Relaxed structures: CdSn2ZnO4

In CdSn2ZnO4, every Zn atom was replaced by Mg or Cu. Each began in the structure of CdSn2ZnO4, and the atoms and the lattice relaxed within its symmetry.

CdSn2ZnO4 (P4mm), unstable to distortion according to a learned potential, relaxed in rev-vdW-DF2 (VASP):
{"group": "P4mm", "cell": {"a": 4.007, "c": 8.513}, "sites": [["Cd", "1b", 0.5, 0.5, 0.4198], ["O", "2c", 0, 0.5, 0.5263], ["O", "2c", 0, 0.5, 0.9962], ["Sn", "1a", 0, 0, 0.1212], ["Sn", "1b", 0.5, 0.5, 0.8572], ["Zn", "1a", 0, 0, 0.5569]]}

CdSn2MgO4 (P4mm), unstable to distortion according to a learned potential, relaxed in rev-vdW-DF2 (VASP):
{"group": "P4mm", "cell": {"a": 4.022, "c": 8.461}, "sites": [["Cd", "1b", 0.5, 0.5, 0.4233], ["Mg", "1a", 0, 0, 0.5435], ["O", "2c", 0, 0.5, 0.526], ["O", "2c", 0, 0.5, 0.9988], ["Sn", "1a", 0, 0, 0.1238], ["Sn", "1b", 0.5, 0.5, 0.8597]]}
